Relaxed structures: ZrCoH3

Films of ZrCoH3 with (010) faces were cut to different thicknesses. Each has the bulk's composition, and bare surfaces. Indices refer to the conventional cell of the ordered crystal (Cmcm). The in-plane lattice was held at the bulk's, and all atoms relaxed.

ZrCoH3 (Cmcm), relaxed in PBEsol (VASP):
{"group": "Cmcm", "cell": {"a": 3.51, "b": 10.278, "c": 4.229}, "sites": [["Co", "4c", 0, 0.0723, 0.25], ["H", "4c", 0, 0.4257, 0.75], ["H", "8f", 0, 0.1862, 0.5056], ["Zr", "4c", 0, 0.3659, 0.25]]}

The (010) surface of ZrCoH3 (Cmcm), 5.1 Å film, relaxed in PBEsol (VASP):
10
Lattice="4.2289 0 0 0 3.5098 0 0 0 16.6534" pbc="T T F"
H 3.172 1.755 6.27
Co 3.172 0 6.803
Zr 1.057 1.755 7.163
H 0.156 0 7.745
H 1.958 0 7.745
H 2.271 1.755 8.909
H 4.073 1.755 8.909
Zr 3.172 0 9.491
Co 1.057 1.755 9.85
H 1.057 0 10.384

The (010) surface of ZrCoH3 (Cmcm), 10.3 Å film, relaxed in PBEsol (VASP):
20
Lattice="4.2289 0 0 0 3.5098 0 0 0 21.792" pbc="T T F"
H 3.172 1.755 6.29
Co 3.172 0 6.811
Zr 1.057 1.755 7.119
H 0.163 0 7.77
H 1.951 0 7.77
H 2.137 1.755 8.977
H 4.206 1.755 8.977
Zr 3.172 0 9.533
H 1.057 0 10.103
Co 1.057 1.755 10.115
H 3.172 0 11.689
Co 3.172 1.755 11.676
Zr 1.057 0 12.259
H 0.022 1.755 12.815
H 2.092 1.755 12.815
H 2.277 0 14.021
H 4.066 0 14.021
Zr 3.172 1.755 14.673
Co 1.057 0 14.981
H 1.057 1.755 15.502

The (010) surface of ZrCoH3 (Cmcm), 15.4 Å film, relaxed in PBEsol (VASP):
30
Lattice="4.2289 0 0 0 3.5098 0 0 0 26.9305" pbc="T T F"
H 3.172 1.755 6.289
Co 3.172 0 6.809
Zr 1.057 1.755 7.11
H 0.164 0 7.763
H 1.95 0 7.763
H 2.132 1.755 8.962
H 4.211 1.755 8.962
Zr 3.172 0 9.548
H 1.057 0 10.136
Co 1.057 1.755 10.093
Co 3.172 1.755 11.612
H 3.172 0 11.683
Zr 1.057 0 12.297
H 0.021 1.755 12.8
H 2.094 1.755 12.8
H 2.135 0 14.131
H 4.208 0 14.131
Zr 3.172 1.755 14.633
H 1.057 1.755 15.247
Co 1.057 0 15.319
Co 3.172 0 16.838
H 3.172 1.755 16.795
Zr 1.057 1.755 17.383
H 0.018 0 17.968
H 2.097 0 17.968
H 2.279 1.755 19.168
H 4.064 1.755 19.168
Zr 3.172 0 19.82
Co 1.057 1.755 20.121
H 1.057 0 20.642

The (010) surface of ZrCoH3 (Cmcm), 20.6 Å film, relaxed in PBEsol (VASP):
40
Lattice="4.2289 0 0 0 3.5098 0 0 0 32.069" pbc="T T F"
H 3.172 1.755 6.283
Co 3.172 0 6.804
Zr 1.057 1.755 7.105
H 0.163 0 7.759
H 1.951 0 7.759
H 2.132 1.755 8.958
H 4.211 1.755 8.958
Zr 3.172 0 9.544
H 1.057 0 10.129
Co 1.057 1.755 10.09
Co 3.172 1.755 11.614
H 3.172 0 11.682
Zr 1.057 0 12.288
H 0.025 1.755 12.798
H 2.09 1.755 12.798
H 2.134 0 14.119
H 4.209 0 14.119
Zr 3.172 1.755 14.648
Co 1.057 0 15.298
H 1.057 1.755 15.279
Co 3.172 0 16.771
H 3.172 1.755 16.79
Zr 1.057 1.755 17.421
H 0.02 0 17.95
H 2.095 0 17.95
H 2.139 1.755 19.271
H 4.204 1.755 19.271
Zr 3.172 0 19.781
H 1.057 0 20.387
Co 1.057 1.755 20.455
H 3.172 0 21.94
Co 3.172 1.755 21.979
Zr 1.057 0 22.525
H 0.018 1.755 23.111
H 2.097 1.755 23.111
H 2.278 0 24.31
H 4.065 0 24.31
Zr 3.172 1.755 24.964
Co 1.057 0 25.265
H 1.057 1.755 25.786
